NaSbSeTe (R3m)

The starting structure is that of PbTe (Fm-3m), with Pb replaced by equal parts of Na and Sb and half of the Te replaced by Se in one ordered arrangement.

Method
Structure relaxed by PBEsol in the program VASP. Also run on that structure: the hybrid HSE06@PBE (GPAW) and SCAN (VASP). Relaxed separately: the machine-learned potential MACE-MPA-0.

Computing times, on virtual CPUs of a shared server
Method | k-points | One run
PBEsol (VASP) | 8×8×8 | not given
SCAN (VASP) | 8×8×8 | not given
HSE06@PBE (GPAW) | 4×4×4 | 3.2 min on 2 CPUs
MACE-MPA-0 | n/a | under 1 s on 1 CPU
One run is the wall time to compute the 4-atom cell from scratch, at fixed geometry with those k-points, plus any analysis of its bands, orbitals and charges, which differs between methods.

The HSE06@PBE k-mesh misses a band edge, which was reached by a step of 0.09 eV along the PBEsol bands. Spin-orbit coupling is left out of the properties listed below, though the crystal holds Te.

Structure
The crystal is trigonal (R3m). Its primitive cell in extended XYZ format, in Å:
4
Lattice="2.1093 3.6535 0 -2.1093 3.6535 0 0 -2.4357 7.2643" pbc="T T T"
Na 0 4.871 1.624
Se 0 4.871 7.161
Sb 0 0 5.587
Te 0 2.436 3.789

Na has 3 Se at 2.99 and 3 Te at 3.26 Å; Sb has 3 Se at 2.90 and 3 Te at 3.03 Å.

Properties
Property | Method and value
Band gap (eV) | PBEsol gives 0.78, HSE06@PBE gives 1.35, SCAN gives 0.98
Formation energy (eV/atom) | PBEsol gives −0.535, MACE-MPA-0 gives −0.564
Volume per atom (Å³) | PBEsol gives 27.99, MACE-MPA-0 gives 29.56
Bulk modulus (GPa) | PBEsol gives 35, MACE-MPA-0 gives 30
Harmonic-mean electron mass (m_e) | PBEsol gives 0.144, SCAN gives 0.159
Shear modulus (GPa) | PBEsol gives 20, MACE-MPA-0 gives 15

In PBEsol the gap is indirect; the valence edge is mainly Se p, Te p and Sb s.

Stability
At 0 K, PBEsol finds no imaginary vibration at the zone centre.